Relaxed structures: Ba2ZrSi2O8

Biaxial strain was applied to Ba2ZrSi2O8 in the (001) plane. Positive strain is tensile. The atoms and the rest of the lattice relaxed, so that the only stress is the imposed one.

Ba2ZrSi2O8 (P4bm), -3% biaxial strain in the (001) plane, relaxed in PBE (Quantum ESPRESSO):
{"group": "P4bm", "cell": {"a": 8.577, "c": 5.443}, "sites": [["Ba", "4c", 0.1753, 0.6753, 0.9892], ["O", "2a", 0, 0, 0.1707], ["O", "2b", 0, 0.5, 0.6293], ["O", "4c", 0.1273, 0.3727, 0.2184], ["O", "8d", 0.0767, 0.2122, 0.6498], ["Si", "4c", 0.1266, 0.3734, 0.5132], ["Zr", "2a", 0, 0, 0.515]]}

Ba2ZrSi2O8 (P4bm), -1.5% biaxial strain in the (001) plane, relaxed in PBE (Quantum ESPRESSO):
{"group": "P4bm", "cell": {"a": 8.709, "c": 5.355}, "sites": [["Ba", "4c", 0.1749, 0.6749, 0.9908], ["O", "2a", 0, 0, 0.1746], ["O", "2b", 0, 0.5, 0.6294], ["O", "4c", 0.1265, 0.3735, 0.2135], ["O", "8d", 0.0759, 0.2137, 0.6485], ["Si", "4c", 0.1258, 0.3742, 0.5132], ["Zr", "2a", 0, 0, 0.5232]]}

Ba2ZrSi2O8 (P4bm), +1.5% biaxial strain in the (001) plane, relaxed in PBE (Quantum ESPRESSO):
{"group": "P4bm", "cell": {"a": 8.974, "c": 5.18}, "sites": [["Ba", "4c", 0.1739, 0.6739, 0.9941], ["O", "2a", 0, 0, 0.1808], ["O", "2b", 0, 0.5, 0.6303], ["O", "4c", 0.1248, 0.3752, 0.2038], ["O", "8d", 0.0747, 0.2162, 0.6456], ["Si", "4c", 0.1244, 0.3756, 0.5138], ["Zr", "2a", 0, 0, 0.5391]]}

Ba2ZrSi2O8 (P4bm), +3% biaxial strain in the (001) plane, relaxed in PBE (Quantum ESPRESSO):
{"group": "P4bm", "cell": {"a": 9.107, "c": 5.094}, "sites": [["Ba", "4c", 0.1732, 0.6732, 0.996], ["O", "2a", 0, 0, 0.1827], ["O", "2b", 0, 0.5, 0.6312], ["O", "4c", 0.1239, 0.3761, 0.1993], ["O", "8d", 0.0742, 0.2172, 0.6441], ["Si", "4c", 0.1238, 0.3762, 0.5145], ["Zr", "2a", 0, 0, 0.5462]]}

Ba2ZrSi2O8 (P4bm), +3% biaxial strain in the (001) plane, other dimensions held, relaxed in PBE (Quantum ESPRESSO):
{"group": "P4bm", "cell": {"a": 9.107, "c": 5.268}, "sites": [["Ba", "4c", 0.1739, 0.6739, 0.9904], ["O", "2a", 0, 0, 0.1919], ["O", "2b", 0, 0.5, 0.6263], ["O", "4c", 0.1255, 0.3745, 0.208], ["O", "8d", 0.0743, 0.2173, 0.6428], ["Si", "4c", 0.1242, 0.3758, 0.5137], ["Zr", "2a", 0, 0, 0.5424]]}
